Relaxed structures: WTiSi2

In WTiSi2, every Ti atom was replaced by Zr, Nb, Hf or Ta. Each began in the structure of WTiSi2, and the atoms and the lattice relaxed within its symmetry.

WZrSi2 (Pmc21), relaxed in r2SCAN (VASP):
{"group": "Pmc2_1", "cell": {"a": 3.778, "b": 5.029, "c": 6.601}, "sites": [["Si", "2a", 0, 0.3747, 0.0416], ["Si", "2b", 0.5, 0.1061, 0.9575], ["W", "2a", 0, 0.1399, 0.6778], ["Zr", "2b", 0.5, 0.3782, 0.3231]]}

WZrSi2 (Pmc21), relaxed in PBEsol (VASP) (doubtful: it relaxed to a cell whose proportions differ from the given one's by over 8%):
{"group": "Pmc2_1", "cell": {"a": 3.952, "b": 4.975, "c": 6.314}, "sites": [["Si", "2a", 0, 0.3778, 0.0423], ["Si", "2b", 0.5, 0.1034, 0.9554], ["W", "2a", 0, 0.121, 0.677], ["Zr", "2b", 0.5, 0.385, 0.3253]]}

WNbSi2 (Pmc21), relaxed in r2SCAN (VASP):
{"group": "Pmc2_1", "cell": {"a": 4.07, "b": 4.816, "c": 6.013}, "sites": [["Nb", "2b", 0.5, 0.3904, 0.3223], ["Si", "2a", 0, 0.3929, 0.0441], ["Si", "2b", 0.5, 0.1003, 0.9546], ["W", "2a", 0, 0.1084, 0.679]]}

WNbSi2 (Pmc21), relaxed in PBEsol (VASP):
{"group": "Pmc2_1", "cell": {"a": 4.093, "b": 4.812, "c": 5.929}, "sites": [["Nb", "2b", 0.5, 0.3933, 0.3225], ["Si", "2a", 0, 0.3961, 0.0447], ["Si", "2b", 0.5, 0.0981, 0.9543], ["W", "2a", 0, 0.1056, 0.6785]]}

WHfSi2 (Pmc21), relaxed in r2SCAN (VASP):
{"group": "Pmc2_1", "cell": {"a": 3.986, "b": 4.942, "c": 6.261}, "sites": [["Hf", "2b", 0.5, 0.3865, 0.3256], ["Si", "2a", 0, 0.3771, 0.0419], ["Si", "2b", 0.5, 0.1037, 0.9564], ["W", "2a", 0, 0.1215, 0.6762]]}

WHfSi2 (Pmc21), relaxed in PBEsol (VASP):
{"group": "Pmc2_1", "cell": {"a": 3.998, "b": 4.933, "c": 6.203}, "sites": [["Hf", "2b", 0.5, 0.3881, 0.3257], ["Si", "2a", 0, 0.3795, 0.0424], ["Si", "2b", 0.5, 0.1016, 0.9559], ["W", "2a", 0, 0.1193, 0.676]]}

WTaSi2 (Pmc21), relaxed in PBEsol (VASP):
{"group": "Pmc2_1", "cell": {"a": 4.119, "b": 4.8, "c": 5.906}, "sites": [["Si", "2a", 0, 0.395, 0.0443], ["Si", "2b", 0.5, 0.0967, 0.9551], ["Ta", "2b", 0.5, 0.3951, 0.3221], ["W", "2a", 0, 0.106, 0.6784]]}

WZrSi2 (Pmc21), held on the lattice of WTiSi2, relaxed in r2SCAN (VASP):
{"group": "Pmc2_1", "cell": {"a": 3.906, "b": 4.83, "c": 6.062}, "sites": [["Si", "2a", 0, 0.3785, 0.0422], ["Si", "2b", 0.5, 0.1046, 0.9557], ["W", "2a", 0, 0.1184, 0.6755], ["Zr", "2b", 0.5, 0.3856, 0.3265]]}

WZrSi2 (Pmc21), held on the lattice of WTiSi2, relaxed in PBEsol (VASP):
{"group": "Pmc2_1", "cell": {"a": 3.924, "b": 4.816, "c": 5.992}, "sites": [["Si", "2a", 0, 0.3814, 0.0429], ["Si", "2b", 0.5, 0.1026, 0.955], ["W", "2a", 0, 0.1162, 0.6753], ["Zr", "2b", 0.5, 0.3873, 0.3267]]}
